Crystal record: CoNiCuSn (Pm)

CoNiCuSn was derived from Ni2AgSn (Amm2; itself made from Ni3Sn by substitution) by replacing Ag by Cu, then making a 2 + 2 superlattice of Ni and Co (010) planes ({11-20} on the underlying hexagonal axes).

How was it computed?
PBEsol: plane-wave DFT (GPAW), gave the structure
PET-OMat-S: machine-learned potential, relaxed for itself
r2SCAN: meta-GGA DFT (VASP), at the PBEsol geometry

Computing times, on virtual CPUs of a shared Intel Xeon server
Method | k-points | One run
PBEsol (GPAW) | 7×6×3 | 59 min on 8 CPUs
r2SCAN (VASP) | 7×6×3 | not given
PET-OMat-S | n/a | under 1 s on 1 CPU
One run is the wall time to compute the 16-atom cell from scratch, at fixed geometry with those k-points, plus any analysis of its bands, orbitals and charges, which differs between methods.

The spins were started parallel, and another order may lie lower.

Where are the atoms?
The crystal is monoclinic (Pm). Its primitive cell in extended XYZ format, in Å:
16
Lattice="0 4.2137 0 -0.0064 0 5.2477 9.2124 0 -0.0111" pbc="T T T"
Co 1.517 2.107 0.001
Co 0.708 0 1.21
Co 5.333 0 1.353
Co 7.684 0 5.221
Ni 6.095 2.107 2.641
Ni 5.322 0 3.88
Ni 0.712 0 3.971
Ni 3.097 0 2.64
Cu 8.521 2.107 1.187
Cu 3.888 2.107 3.876
Cu 3.913 2.107 1.425
Cu 8.504 2.107 3.996
Sn 6.15 2.107 0.014
Sn 1.528 2.107 2.613
Sn 3.044 0 0.023
Sn 7.637 0 2.592

What is known of its stability?
At 0 K, PET-OMat-S finds no imaginary vibration in a supercell of 64 atoms.

What does the calculation predict?
Formation energy (eV/atom): PBEsol gives −0.056, PET-OMat-S gives −0.013
Spin moment per atom (μB): PBEsol gives 0.05, r2SCAN gives 0.34
Volume per atom (Å³): PBEsol gives 12.73, PET-OMat-S gives 13.28
Bulk modulus (GPa): PET-OMat-S gives 145

It has no band gap in PBEsol, and the states at the Fermi level are mainly Co d and Ni d.